Relaxed structures: Au8In

One point defect at a time was put into Au8In: Au vacancy (site 2 of 3); H interstitial; C interstitial. The perfect cell has 27 atoms. Its lattice was held, and the atoms relaxed.

Au8In (C2/m), relaxed in r2SCAN:
{"group": "C2/m", "cell": {"a": 9.651, "b": 8.779, "c": 4.229, "beta": 115.83}, "sites": [["Au", "4g", 0, 0.3337, 0], ["Au", "4i", 0.1668, 0.5, 0.6671], ["Au", "8j", 0.1669, 0.1666, 0.6671], ["In", "2a", 0, 0, 0]]}

A neutral Au vacancy (site 2 of 3) in Au8In (C2/m), 27-atom cell, relaxed in PBEsol:
26
Lattice="-7.7925 0 -3.6764 0 -8.6935 0 -6.5536 4.3468 3.8467" pbc="T T T"
In -7.665 0 -3.617
Au -5.209 -5.873 -2.458
Au -5.209 -2.82 -2.458
Au -9.976 -4.347 -2.385
Au -2.607 -5.808 -1.227
Au -7.379 -4.347 -1.163
Au -2.607 -2.886 -1.227
Au -7.354 -1.433 -1.174
Au -2.632 0 -1.242
Au -7.354 1.433 -1.174
Au -12.149 -5.779 -1.087
Au -12.149 -2.915 -1.087
In -4.786 -4.347 0.036
Au -4.791 -1.416 0.01
Au -4.791 1.416 0.01
Au -9.606 -5.764 0.138
Au -9.606 -2.93 0.138
In -9.583 0 0.125
Au -6.973 -5.79 1.338
Au -6.973 -2.903 1.338
Au -2.185 -1.444 1.276
Au -6.96 0 1.336
Au -2.185 1.444 1.276
Au -4.363 0 2.561
Au -6.553 -1.451 3.844
Au -6.553 1.451 3.844

A neutral Au vacancy (site 2 of 3) in Au8In (C2/m), 27-atom cell, relaxed in r2SCAN:
26
Lattice="-7.8578 0 -3.7028 0 -8.7787 0 -6.6175 4.3893 3.8934" pbc="T T T"
Au -5.249 -5.932 -2.474
Au -5.249 -2.846 -2.474
Au -10.066 -4.389 -2.392
Au -2.63 -5.862 -1.236
Au -7.44 -4.389 -1.164
Au -2.63 -2.916 -1.236
Au -7.414 -1.439 -1.189
Au -2.649 0 -1.248
Au -7.414 1.439 -1.189
Au -12.263 -5.827 -1.07
Au -12.263 -2.952 -1.07
Au -12.26 0 -1.109
In -4.828 -4.389 0.045
Au -4.834 -1.429 0.01
Au -4.834 1.429 0.01
In -9.667 0 0.139
In -14.351 -4.389 0.248
Au -9.696 -2.958 0.156
Au -9.696 2.958 0.156
Au -2.209 -1.456 1.298
Au -2.209 1.456 1.298
Au -7.035 -5.845 1.355
Au -7.035 -2.933 1.355
Au -7.025 0 1.351
Au -6.618 -1.468 3.89
Au -6.618 1.468 3.89

A neutral H interstitial in Au8In (C2/m), 27-atom cell, relaxed in PBEsol:
28
Lattice="-7.7925 0 -3.6764 0 -8.6935 0 -6.5536 4.3468 3.8467" pbc="T T T"
Au -7.402 -7.246 -1.267
Au -7.372 -4.343 -1.192
Au -7.374 -1.458 -1.184
Au -4.673 -7.251 0.006
In -4.77 -4.336 0.028
Au -4.777 -1.451 0.035
Au -9.559 -5.795 0.087
Au -9.555 -2.91 0.09
In -9.57 -0.008 0.094
H -6.493 1.404 0.408
Au -2.174 -4.348 1.267
Au -6.957 -2.912 1.315
Au -2.185 -1.465 1.262
Au -2.173 1.439 1.27
Au -6.991 -5.727 1.367
Au -11.733 -4.356 1.365
Au -11.739 -1.447 1.365
Au -6.992 -0.099 1.386
Au -11.75 1.456 1.365
Au -4.355 -5.798 2.537
Au -4.35 -2.898 2.547
Au -4.366 -0.005 2.543
Au -9.143 -1.459 2.608
Au -9.147 1.445 2.604
Au -9.146 4.332 2.6
Au -6.54 -1.452 3.838
Au -6.548 1.439 3.834
In -6.537 4.332 3.832

A neutral H interstitial in Au8In (C2/m), 27-atom cell, relaxed in r2SCAN:
28
Lattice="-7.8578 0 -3.7028 0 -8.7787 0 -6.6175 4.3893 3.8934" pbc="T T T"
Au -7.471 -7.322 -1.277
Au -7.434 -4.387 -1.192
Au -7.443 -1.472 -1.189
Au -4.709 -7.319 0.011
In -4.811 -4.377 0.033
Au -4.819 -1.467 0.04
Au -9.643 -5.854 0.1
Au -9.642 -2.938 0.102
In -9.659 -0.008 0.108
H -6.546 1.414 0.419
Au -2.198 -4.388 1.281
Au -7.017 -2.941 1.335
Au -2.206 -1.478 1.279
Au -2.194 1.45 1.29
Au -7.053 -5.777 1.396
Au -11.842 -4.4 1.392
Au -11.845 -1.457 1.396
Au -7.062 -0.104 1.408
Au -11.856 1.469 1.395
Au -4.398 -5.85 2.568
Au -4.395 -2.927 2.578
Au -9.23 -1.471 2.645
Au -4.408 -0.004 2.577
Au -9.235 1.456 2.639
Au -9.23 4.374 2.638
Au -6.604 -1.466 3.885
Au -6.612 1.455 3.883
In -6.601 4.375 3.878

A neutral C interstitial in Au8In (C2/m), 27-atom cell, relaxed in PBEsol:
{"group": "C2/m", "cell": {"a": 15.198, "b": 8.694, "c": 8.616, "beta": 124.33}, "sites": [["Au", "4g", 0, 0.3312, 0], ["Au", "4i", 0, 0, 0.6689], ["Au", "4i", 0.1657, 0.5, 0.3312], ["Au", "4i", 0.1659, 0.5, 0.0009], ["Au", "8j", 0.0003, 0.322, 0.6772], ["Au", "8j", 0.1663, 0.1646, 0.6662], ["Au", "8j", 0.1684, 0.1669, 0.0014], ["Au", "8j", 0.1685, 0.1669, 0.3357], ["C", "2d", 0, 0.5, 0.5], ["In", "2a", 0, 0, 0], ["In", "4i", 0.1784, 0.5, 0.6786]]}

A neutral C interstitial in Au8In (C2/m), 27-atom cell, relaxed in r2SCAN:
{"group": "C2/m", "cell": {"a": 15.356, "b": 8.779, "c": 8.687, "beta": 124.3}, "sites": [["Au", "4g", 0, 0.3304, 0], ["Au", "4i", 0, 0, 0.6698], ["Au", "4i", 0.1657, 0.5, 0.331], ["Au", "4i", 0.1657, 0.5, 0.0005], ["Au", "8j", 0.0001, 0.3202, 0.6782], ["Au", "8j", 0.1664, 0.1644, 0.6664], ["Au", "8j", 0.1691, 0.1664, 0.0025], ["Au", "8j", 0.1693, 0.1662, 0.336], ["C", "2d", 0, 0.5, 0.5], ["In", "2a", 0, 0, 0], ["In", "4i", 0.1772, 0.5, 0.6776]]}
